Relaxed structures: V6As5P

Hydrostatic pressure was applied to V6As5P. The atoms and the lattice relaxed at each pressure.

V6As5P (P-62m), relaxed in PBEsol (VASP):
{"group": "P-62m", "cell": {"a": 5.547, "c": 6.469}, "sites": [["As", "2c", "1/3", "2/3", 0], ["As", "3g", 0, 0.6603, 0.5], ["P", "1a", 0, 0, 0], ["V", "6i", 0, 0.3215, 0.2455]]}

V6As5P (P-62m), at 1.5 GPa, relaxed in PBEsol (VASP):
{"group": "P-62m", "cell": {"a": 5.517, "c": 6.474}, "sites": [["As", "2c", "1/3", "2/3", 0], ["As", "3g", 0, 0.6604, 0.5], ["P", "1a", 0, 0, 0], ["V", "6i", 0, 0.3218, 0.2455]]}

V6As5P (P-62m), at 3 GPa, relaxed in PBEsol (VASP):
{"group": "P-62m", "cell": {"a": 5.488, "c": 6.479}, "sites": [["As", "2c", "1/3", "2/3", 0], ["As", "3g", 0, 0.6606, 0.5], ["P", "1a", 0, 0, 0], ["V", "6i", 0, 0.3221, 0.2454]]}

V6As5P (P-62m), at 6 GPa, relaxed in PBEsol (VASP):
{"group": "P-62m", "cell": {"a": 5.436, "c": 6.486}, "sites": [["As", "2c", "1/3", "2/3", 0], ["As", "3g", 0, 0.6608, 0.5], ["P", "1a", 0, 0, 0], ["V", "6i", 0, 0.3226, 0.2454]]}
